Relaxed structures: Rb2VBr5

A uniaxial stress strained Rb2VBr5 along [001]. Positive strain is tensile. Indices refer to the conventional cell of the ordered crystal (I4mm). The atoms and the rest of the lattice relaxed, so that the only stress is the imposed one.

Rb2VBr5 (I4mm), -0.8% uniaxial strain along [001], spin-polarized, relaxed in r2SCAN (VASP):
{"group": "I4mm", "cell": {"a": 7.884, "c": 9.398}, "sites": [["Br", "2a", 0, 0, 0.0414], ["Br", "8c", 0.2221, 0.2221, 0.7429], ["Rb", "4b", 0, 0.5, 0.4966], ["V", "2a", 0, 0, 0.7919]]}

Rb2VBr5 (I4mm), -0.8% uniaxial strain along [001], spin-polarized, relaxed in PBEsol (VASP):
{"group": "I4mm", "cell": {"a": 7.751, "c": 9.286}, "sites": [["Br", "2a", 0, 0, 0.0425], ["Br", "8c", 0.2232, 0.2232, 0.7431], ["Rb", "4b", 0, 0.5, 0.4958], ["V", "2a", 0, 0, "19/24"]]}

Rb2VBr5 (I4mm), -1.6% uniaxial strain along [001], spin-polarized, relaxed in r2SCAN (VASP):
{"group": "I4mm", "cell": {"a": 7.908, "c": 9.323}, "sites": [["Br", "2a", 0, 0, 0.0435], ["Br", "8c", 0.2214, 0.2214, 0.7425], ["Rb", "4b", 0, 0.5, 0.4963], ["V", "2a", 0, 0, 0.7921]]}

Rb2VBr5 (I4mm), -1.6% uniaxial strain along [001], spin-polarized, relaxed in PBEsol (VASP):
{"group": "I4mm", "cell": {"a": 7.775, "c": 9.211}, "sites": [["Br", "2a", 0, 0, 0.0446], ["Br", "8c", 0.2225, 0.2225, 0.7427], ["Rb", "4b", 0, 0.5, 0.4954], ["V", "2a", 0, 0, 0.7919]]}

Rb2VBr5 (I4mm), -2.4% uniaxial strain along [001], spin-polarized, relaxed in r2SCAN (VASP):
{"group": "I4mm", "cell": {"a": 7.931, "c": 9.247}, "sites": [["Br", "2a", 0, 0, 0.0459], ["Br", "8c", 0.2208, 0.2208, 0.7421], ["Rb", "4b", 0, 0.5, 0.4955], ["V", "2a", 0, 0, 0.7926]]}

Rb2VBr5 (I4mm), -2.4% uniaxial strain along [001], spin-polarized, relaxed in PBEsol (VASP):
{"group": "I4mm", "cell": {"a": 7.799, "c": 9.136}, "sites": [["Br", "2a", 0, 0, 0.0468], ["Br", "8c", 0.2218, 0.2218, 0.7423], ["Rb", "4b", 0, 0.5, 0.4949], ["V", "2a", 0, 0, 0.7921]]}

Rb2VBr5 (I4mm), -2.4% uniaxial strain along [001], other dimensions held, spin-polarized, relaxed in r2SCAN (VASP):
{"group": "I4mm", "cell": {"a": 7.86, "c": 9.247}, "sites": [["Br", "2a", 0, 0, 0.045], ["Br", "8c", 0.2226, 0.2226, 0.7425], ["Rb", "4b", 0, 0.5, 0.4955], ["V", "2a", 0, 0, 0.792]]}

Rb2VBr5 (I4mm), -2.4% uniaxial strain along [001], other dimensions held, spin-polarized, relaxed in PBEsol (VASP):
{"group": "I4mm", "cell": {"a": 7.727, "c": 9.136}, "sites": [["Br", "2a", 0, 0, 0.046], ["Br", "8c", 0.2237, 0.2237, 0.7427], ["Rb", "4b", 0, 0.5, 0.4949], ["V", "2a", 0, 0, 0.7916]]}
